Relaxed structures from a DFT study of In on Ga's site in GaN (P63mc)

They can include metastable forms and reference structures, such as a clean host or a free molecule. Learned potentials proposed many of the starting structures, and made any amorphous part.

A periodic cell (Ga35InN36), relaxed in r2SCAN:
72
Lattice="9.5516 0 0 4.7758 8.2719 0 0 0 10.3689" pbc="T T T"
N 3.182 1.836 1.947
N 6.373 1.836 1.948
N 4.777 4.595 1.942
N 7.964 4.594 1.949
N 11.142 4.595 1.948
N 6.369 7.357 1.949
N 9.553 7.353 1.94
N 12.737 7.358 1.948
N 9.554 1.839 2.105
Ga 1.609 0.911 2.631
Ga 4.777 0.917 2.582
Ga 7.948 0.912 2.63
Ga 3.185 3.677 2.582
Ga 6.369 3.677 2.582
Ga 9.553 3.695 2.631
Ga 4.777 6.434 2.583
Ga 7.963 6.436 2.584
Ga 11.143 6.436 2.582
N 4.782 0.921 4.532
N 3.191 3.681 4.532
N 6.371 3.68 4.533
N 4.781 6.436 4.533
N 7.967 6.438 4.533
N 11.148 6.439 4.532
N 1.607 0.918 4.574
N 7.958 0.918 4.573
N 9.557 3.691 4.574
Ga 3.199 1.847 5.18
Ga 6.364 1.846 5.18
Ga 9.558 1.843 5.187
Ga 4.781 4.599 5.178
Ga 7.956 4.605 5.18
Ga 11.158 4.606 5.18
Ga 6.373 7.346 5.18
Ga 12.739 7.347 5.181
Ga 9.557 7.357 5.178
N 3.195 1.845 7.122
N 6.359 1.845 7.122
N 4.778 4.596 7.132
N 7.949 4.602 7.122
N 11.156 4.601 7.122
N 6.368 7.339 7.122
N 12.738 7.341 7.123
N 9.553 7.353 7.13
N 9.554 1.839 7.153
Ga 1.615 0.906 7.741
Ga 7.941 0.908 7.742
Ga 9.552 3.703 7.74
Ga 4.777 0.921 7.771
Ga 3.186 3.677 7.769
Ga 6.368 3.677 7.77
Ga 4.777 6.433 7.77
Ga 7.961 6.434 7.772
Ga 11.146 6.434 7.771
N 1.717 0.854 9.67
N 4.785 0.922 9.72
N 7.858 0.861 9.673
N 3.188 3.679 9.725
N 6.376 3.679 9.726
N 9.557 3.822 9.67
N 4.782 6.441 9.726
N 7.968 6.44 9.72
N 11.15 6.442 9.72
Ga 3.216 1.837 10.361
Ga 6.353 1.838 10.361
In 9.566 1.849 10.366
Ga 4.782 4.6 10.359
Ga 7.958 4.624 10.362
Ga 11.159 4.627 10.361
Ga 6.389 7.34 10.362
Ga 12.728 7.342 10.361
Ga 9.558 7.358 10.354

A periodic cell (Ga35InN36, charge +2), relaxed in r2SCAN:
72
Lattice="9.5516 0 0 4.7758 8.2719 0 0 0 10.3689" pbc="T T T"
Ga 9.603 7.384 0.001
Ga 6.458 1.92 0.193
Ga 12.85 7.389 0.194
N 8.314 1.124 0.382
N 9.204 1.635 1.746
N 3.073 1.803 1.924
N 11.06 4.516 1.923
N 4.711 4.557 1.929
N 7.874 4.575 1.931
N 6.307 7.286 1.931
N 9.499 7.322 1.943
N 6.227 1.826 2.103
N 12.655 7.236 2.104
Ga 1.486 0.836 2.494
Ga 9.428 3.625 2.495
Ga 4.651 0.868 2.622
Ga 3.126 3.642 2.576
Ga 6.286 3.677 2.625
Ga 11.037 6.35 2.621
Ga 4.735 6.361 2.626
Ga 7.922 6.411 2.584
Ga 7.74 0.792 2.739
N 1.545 0.908 4.468
N 9.518 3.644 4.47
N 3.168 3.668 4.52
N 7.949 6.429 4.522
N 4.729 0.888 4.556
N 6.333 3.686 4.556
N 4.766 6.4 4.557
N 11.093 6.412 4.555
N 7.92 0.898 4.675
Ga 3.16 1.838 5.138
Ga 9.564 1.847 5.132
Ga 7.926 4.598 5.139
Ga 11.131 4.577 5.138
Ga 6.352 7.325 5.139
Ga 6.278 1.865 5.153
Ga 4.751 4.582 5.209
Ga 9.525 7.338 5.209
Ga 12.712 7.264 5.152
N 3.244 1.854 7.088
N 6.375 1.872 7.129
N 7.944 4.62 7.081
N 11.189 4.639 7.088
N 6.38 7.327 7.081
N 12.768 7.342 7.128
N 9.621 1.878 7.191
N 4.788 4.601 7.157
N 9.576 7.366 7.161
Ga 7.979 0.93 7.29
Ga 1.728 0.856 7.668
Ga 9.566 3.827 7.666
Ga 4.82 0.929 7.798
Ga 3.195 3.682 7.757
Ga 6.384 3.696 7.787
Ga 4.801 6.437 7.786
Ga 7.977 6.444 7.766
Ga 11.174 6.466 7.799
N 1.914 0.798 9.604
N 9.608 4.022 9.602
N 3.207 3.689 9.715
N 6.423 3.684 9.741
N 4.809 6.477 9.74
N 8.018 6.468 9.708
N 4.972 0.96 9.754
N 11.274 6.583 9.757
In 9.904 2.046 9.896
Ga 3.347 1.85 10.361
Ga 4.803 4.612 10.355
Ga 7.965 4.667 10.361
Ga 11.237 4.732 10.361
Ga 6.43 7.323 10.36

A periodic cell (Ga69InN70), relaxed in r2SCAN:
140
Lattice="9.5516 5.5146 -5.1844 3.1839 11.0292 5.1844 11.1435 -2.7573 5.1844" pbc="T T T"
N 7.957 4.596 -3.227
N 11.144 4.598 -3.228
N 9.552 7.354 -3.073
Ga 6.366 3.675 -2.585
Ga 9.551 3.68 -2.589
Ga 7.942 6.424 -2.552
Ga 11.161 6.424 -2.55
N 1.727 0.843 -0.689
N 6.369 3.675 -0.632
N 9.55 3.68 -0.637
N 12.728 3.678 -0.639
N 15.889 3.672 -0.637
N 7.952 6.428 -0.608
N 11.155 6.427 -0.606
N 14.329 6.435 -0.63
N 9.552 9.203 -0.606
N 12.735 9.19 -0.631
N 11.146 11.948 -0.631
Ga 3.226 1.834 0.003
Ga 6.384 1.839 0.009
Ga 9.552 1.842 -0.006
Ga 12.742 1.842 -0.008
Ga 4.778 4.597 0.007
Ga 7.958 4.592 0.013
Ga 11.141 4.59 0.013
Ga 14.313 4.596 0.006
Ga 17.471 4.59 0.002
Ga 6.364 7.353 0.013
Ga 9.553 7.354 0.003
Ga 12.74 7.355 0.016
Ga 15.92 7.356 0.006
Ga 7.953 10.111 0.013
Ga 11.148 10.113 0.016
Ga 14.326 10.109 0.007
Ga 12.738 12.867 0.006
N 9.541 1.848 1.943
N 12.748 1.849 1.941
N 4.772 -0.916 1.955
N 3.185 1.838 1.959
N 6.367 1.841 1.961
N 15.922 1.84 1.958
N 1.591 4.598 1.96
N 4.774 4.595 1.96
N 7.956 4.596 1.962
N 11.143 4.594 1.963
N 14.328 4.599 1.956
N 17.51 4.594 1.958
N 6.366 7.35 1.962
N 9.552 7.354 1.957
N 12.739 7.356 1.965
N 15.923 7.355 1.958
N 19.104 7.353 1.956
N 7.957 10.111 1.963
N 11.148 10.113 1.966
N 14.329 10.111 1.96
N 17.511 10.112 1.958
N 9.555 12.867 1.956
N 12.739 12.87 1.958
N 15.92 12.867 1.958
Ga 4.778 0.92 2.601
Ga 7.96 0.92 2.594
Ga 14.328 0.92 2.592
Ga 11.145 0.951 2.565
Ga 3.182 3.676 2.6
Ga 6.366 3.678 2.601
Ga 9.548 3.682 2.598
Ga 12.738 3.682 2.598
Ga 15.916 3.678 2.599
Ga 4.776 6.433 2.601
Ga 7.961 6.435 2.596
Ga 11.143 6.435 2.595
Ga 14.331 6.435 2.596
Ga 17.514 6.433 2.595
Ga 20.695 6.455 2.634
Ga 6.37 9.186 2.598
Ga 9.552 9.191 2.595
Ga 12.739 9.194 2.603
Ga 15.92 9.193 2.599
Ga 19.103 9.192 2.594
Ga 7.965 11.949 2.598
Ga 14.329 11.948 2.599
Ga 11.146 11.952 2.596
Ga 17.514 11.951 2.594
Ga 15.92 14.706 2.594
N 9.421 -1.914 4.496
N 7.961 0.918 4.549
N 14.328 0.919 4.549
N 11.146 1.072 4.495
N 9.541 3.704 4.549
N 12.75 3.705 4.549
N 7.964 6.436 4.549
N 11.145 6.438 4.546
N 14.334 6.439 4.545
N 17.514 6.429 4.548
N 3.185 9.192 4.549
N 6.387 9.167 4.548
N 9.556 9.19 4.546
N 19.102 9.183 4.546
N 7.993 11.946 4.549
N 17.512 11.948 4.543
N 20.677 11.923 4.547
N 11.152 11.951 4.545
N 6.367 3.679 4.553
N 15.919 3.677 4.553
N 4.778 6.431 4.553
N 12.741 9.194 4.556
N 15.921 9.193 4.553
N 14.331 11.948 4.553
In 11.146 -0.918 5.182
Ga 9.537 1.876 5.185
Ga 12.753 1.877 5.188
Ga 7.954 4.606 5.19
Ga 11.145 4.603 5.187
Ga 14.336 4.609 5.193
Ga 6.375 7.343 5.19
Ga 12.738 7.35 5.179
Ga 9.556 7.355 5.188
Ga 15.923 7.351 5.178
Ga 4.801 10.079 5.185
Ga 7.967 10.108 5.187
Ga 11.142 10.114 5.179
Ga 14.331 10.112 5.198
Ga 17.518 10.114 5.177
Ga 20.688 10.097 5.19
Ga 22.262 12.835 5.187
Ga 19.099 12.865 5.189
N 11.143 4.592 7.14
N 14.329 4.595 7.146
N 12.733 7.338 7.127
N 15.922 7.34 7.127
N 9.553 7.354 7.14
N 11.129 10.117 7.127
N 17.526 10.117 7.126
N 14.328 10.111 7.164
Ga 12.709 9.177 7.749
Ga 15.947 9.177 7.749
Ga 12.736 3.679 7.786
Ga 11.14 6.429 7.781
Ga 14.328 6.435 7.778
Ga 9.545 9.192 7.781

A periodic cell (Ga35InN36), relaxed in HSE06:
72
Lattice="9.5516 0 0 4.7758 8.2719 0 0 0 10.3689" pbc="T T T"
N 3.182 1.836 1.947
N 6.373 1.836 1.948
N 4.777 4.595 1.942
N 7.964 4.594 1.949
N 11.142 4.595 1.948
N 6.369 7.357 1.949
N 9.553 7.353 1.94
N 12.737 7.358 1.948
N 9.554 1.839 2.105
Ga 1.609 0.911 2.631
Ga 4.777 0.917 2.582
Ga 7.948 0.912 2.63
Ga 3.185 3.677 2.582
Ga 6.369 3.677 2.582
Ga 9.553 3.695 2.631
Ga 4.777 6.434 2.583
Ga 7.963 6.436 2.584
Ga 11.143 6.436 2.582
N 4.782 0.921 4.532
N 3.191 3.681 4.532
N 6.371 3.68 4.533
N 4.781 6.436 4.533
N 7.967 6.438 4.533
N 11.148 6.439 4.532
N 1.607 0.918 4.574
N 7.958 0.918 4.573
N 9.557 3.691 4.574
Ga 3.199 1.847 5.18
Ga 6.364 1.846 5.18
Ga 9.558 1.843 5.187
Ga 4.781 4.599 5.178
Ga 7.956 4.605 5.18
Ga 11.158 4.606 5.18
Ga 6.373 7.346 5.18
Ga 12.739 7.347 5.181
Ga 9.557 7.357 5.178
N 3.195 1.845 7.122
N 6.359 1.845 7.122
N 4.778 4.596 7.132
N 7.949 4.602 7.122
N 11.156 4.601 7.122
N 6.368 7.339 7.122
N 12.738 7.341 7.123
N 9.553 7.353 7.13
N 9.554 1.839 7.153
Ga 1.615 0.906 7.741
Ga 7.941 0.908 7.742
Ga 9.552 3.703 7.74
Ga 4.777 0.921 7.771
Ga 3.186 3.677 7.769
Ga 6.368 3.677 7.77
Ga 4.777 6.433 7.77
Ga 7.961 6.434 7.772
Ga 11.146 6.434 7.771
N 1.717 0.854 9.67
N 4.785 0.922 9.72
N 7.858 0.861 9.673
N 3.188 3.679 9.725
N 6.376 3.679 9.726
N 9.557 3.822 9.67
N 4.782 6.441 9.726
N 7.968 6.44 9.72
N 11.15 6.442 9.72
Ga 3.216 1.837 10.361
Ga 6.353 1.838 10.361
In 9.566 1.849 10.366
Ga 4.782 4.6 10.359
Ga 7.958 4.624 10.362
Ga 11.159 4.627 10.361
Ga 6.389 7.34 10.362
Ga 12.728 7.342 10.361
Ga 9.558 7.358 10.354

A periodic cell (Ga35InN36, charge +2), relaxed in HSE06:
72
Lattice="9.5516 0 0 4.7758 8.2719 0 0 0 10.3689" pbc="T T T"
Ga 9.608 7.386 0
Ga 6.443 1.927 0.204
Ga 12.849 7.374 0.204
N 8.294 1.113 0.392
N 9.198 1.632 1.75
N 3.072 1.802 1.919
N 11.058 4.516 1.919
N 4.713 4.558 1.934
N 7.877 4.579 1.927
N 6.312 7.287 1.926
N 9.506 7.326 1.945
N 6.228 1.827 2.112
N 12.657 7.236 2.112
Ga 1.496 0.83 2.495
Ga 9.428 3.636 2.496
Ga 4.649 0.873 2.62
Ga 3.124 3.641 2.568
Ga 6.29 3.681 2.625
Ga 11.041 6.347 2.619
Ga 4.741 6.363 2.625
Ga 7.926 6.414 2.58
Ga 7.743 0.793 2.739
N 1.543 0.908 4.465
N 9.517 3.642 4.467
N 3.167 3.667 4.515
N 7.948 6.428 4.521
N 4.728 0.89 4.556
N 6.333 3.687 4.557
N 4.766 6.399 4.557
N 11.094 6.409 4.555
N 7.922 0.898 4.676
Ga 3.157 1.837 5.138
Ga 9.567 1.848 5.131
Ga 7.929 4.598 5.142
Ga 11.129 4.575 5.138
Ga 6.352 7.327 5.141
Ga 6.279 1.865 5.152
Ga 4.748 4.58 5.21
Ga 9.524 7.338 5.207
Ga 12.713 7.263 5.152
N 3.246 1.855 7.088
N 6.378 1.869 7.129
N 7.943 4.621 7.084
N 11.19 4.64 7.088
N 6.382 7.326 7.084
N 12.767 7.346 7.129
N 9.62 1.878 7.193
N 4.789 4.602 7.159
N 9.579 7.368 7.16
Ga 7.984 0.933 7.281
Ga 1.73 0.857 7.664
Ga 9.567 3.828 7.663
Ga 4.821 0.93 7.796
Ga 3.196 3.683 7.756
Ga 6.385 3.696 7.788
Ga 4.801 6.439 7.787
Ga 7.981 6.447 7.762
Ga 11.175 6.466 7.797
N 1.91 0.802 9.602
N 9.609 4.015 9.601
N 3.208 3.69 9.713
N 6.418 3.683 9.744
N 4.806 6.473 9.743
N 8.021 6.471 9.707
N 4.969 0.962 9.753
N 11.276 6.58 9.755
In 9.889 2.036 9.914
Ga 3.345 1.852 10.356
Ga 4.799 4.609 10.359
Ga 7.965 4.667 10.355
Ga 11.236 4.729 10.357
Ga 6.429 7.323 10.354

A periodic cell (Ga35InN36), relaxed in DD-RSH-CAM:
72
Lattice="9.5516 0 0 4.7758 8.2719 0 0 0 10.3689" pbc="T T T"
N 3.182 1.836 1.947
N 6.373 1.836 1.948
N 4.777 4.595 1.942
N 7.964 4.594 1.949
N 11.142 4.595 1.948
N 6.369 7.357 1.949
N 9.553 7.353 1.94
N 12.737 7.358 1.948
N 9.554 1.839 2.105
Ga 1.609 0.911 2.631
Ga 4.777 0.917 2.582
Ga 7.948 0.912 2.63
Ga 3.185 3.677 2.582
Ga 6.369 3.677 2.582
Ga 9.553 3.695 2.631
Ga 4.777 6.434 2.583
Ga 7.963 6.436 2.584
Ga 11.143 6.436 2.582
N 4.782 0.921 4.532
N 3.191 3.681 4.532
N 6.371 3.68 4.533
N 4.781 6.436 4.533
N 7.967 6.438 4.533
N 11.148 6.439 4.532
N 1.607 0.918 4.574
N 7.958 0.918 4.573
N 9.557 3.691 4.574
Ga 3.199 1.847 5.18
Ga 6.364 1.846 5.18
Ga 9.558 1.843 5.187
Ga 4.781 4.599 5.178
Ga 7.956 4.605 5.18
Ga 11.158 4.606 5.18
Ga 6.373 7.346 5.18
Ga 12.739 7.347 5.181
Ga 9.557 7.357 5.178
N 3.195 1.845 7.122
N 6.359 1.845 7.122
N 4.778 4.596 7.132
N 7.949 4.602 7.122
N 11.156 4.601 7.122
N 6.368 7.339 7.122
N 12.738 7.341 7.123
N 9.553 7.353 7.13
N 9.554 1.839 7.153
Ga 1.615 0.906 7.741
Ga 7.941 0.908 7.742
Ga 9.552 3.703 7.74
Ga 4.777 0.921 7.771
Ga 3.186 3.677 7.769
Ga 6.368 3.677 7.77
Ga 4.777 6.433 7.77
Ga 7.961 6.434 7.772
Ga 11.146 6.434 7.771
N 1.717 0.854 9.67
N 4.785 0.922 9.72
N 7.858 0.861 9.673
N 3.188 3.679 9.725
N 6.376 3.679 9.726
N 9.557 3.822 9.67
N 4.782 6.441 9.726
N 7.968 6.44 9.72
N 11.15 6.442 9.72
Ga 3.216 1.837 10.361
Ga 6.353 1.838 10.361
In 9.566 1.849 10.366
Ga 4.782 4.6 10.359
Ga 7.958 4.624 10.362
Ga 11.159 4.627 10.361
Ga 6.389 7.34 10.362
Ga 12.728 7.342 10.361
Ga 9.558 7.358 10.354

A periodic cell (Ga35InN36, charge +2), relaxed in DD-RSH-CAM:
72
Lattice="9.5516 0 0 4.7758 8.2719 0 0 0 10.3689" pbc="T T T"
Ga 9.608 7.386 0
Ga 6.44 1.929 0.209
Ga 12.849 7.37 0.209
N 8.29 1.11 0.398
N 9.202 1.634 1.751
N 3.073 1.802 1.92
N 11.059 4.517 1.92
N 4.714 4.559 1.935
N 7.877 4.58 1.927
N 6.313 7.287 1.926
N 9.507 7.327 1.945
N 6.228 1.829 2.115
N 12.659 7.235 2.116
Ga 1.499 0.828 2.495
Ga 9.428 3.64 2.497
Ga 4.65 0.874 2.62
Ga 3.124 3.641 2.568
Ga 6.29 3.682 2.625
Ga 11.042 6.348 2.619
Ga 4.743 6.363 2.625
Ga 7.927 6.414 2.579
Ga 7.746 0.795 2.734
N 1.545 0.908 4.466
N 9.518 3.643 4.469
N 3.168 3.668 4.516
N 7.948 6.429 4.521
N 4.729 0.89 4.556
N 6.333 3.688 4.557
N 4.768 6.399 4.557
N 11.094 6.409 4.555
N 7.924 0.899 4.675
Ga 3.158 1.838 5.138
Ga 9.568 1.849 5.131
Ga 6.279 1.866 5.149
Ga 7.928 4.598 5.141
Ga 11.13 4.576 5.138
Ga 6.353 7.327 5.141
Ga 12.713 7.263 5.148
Ga 4.749 4.581 5.21
Ga 9.525 7.339 5.207
N 3.246 1.854 7.089
N 6.377 1.869 7.126
N 7.943 4.621 7.085
N 11.19 4.64 7.088
N 6.382 7.326 7.084
N 12.767 7.344 7.125
N 9.619 1.878 7.195
N 4.789 4.602 7.16
N 9.579 7.368 7.16
Ga 7.983 0.932 7.27
Ga 1.729 0.857 7.663
Ga 9.567 3.828 7.663
Ga 4.821 0.93 7.795
Ga 3.196 3.683 7.755
Ga 6.385 3.695 7.787
Ga 4.801 6.439 7.786
Ga 7.982 6.447 7.762
Ga 11.176 6.466 7.796
N 1.908 0.803 9.601
N 9.608 4.013 9.6
N 3.206 3.689 9.713
N 6.418 3.683 9.744
N 4.805 6.473 9.743
N 8.02 6.47 9.708
N 4.968 0.962 9.755
N 11.275 6.578 9.756
In 9.883 2.033 9.92
Ga 3.342 1.851 10.356
Ga 4.798 4.609 10.359
Ga 7.964 4.666 10.354
Ga 11.234 4.728 10.356
Ga 6.428 7.324 10.353
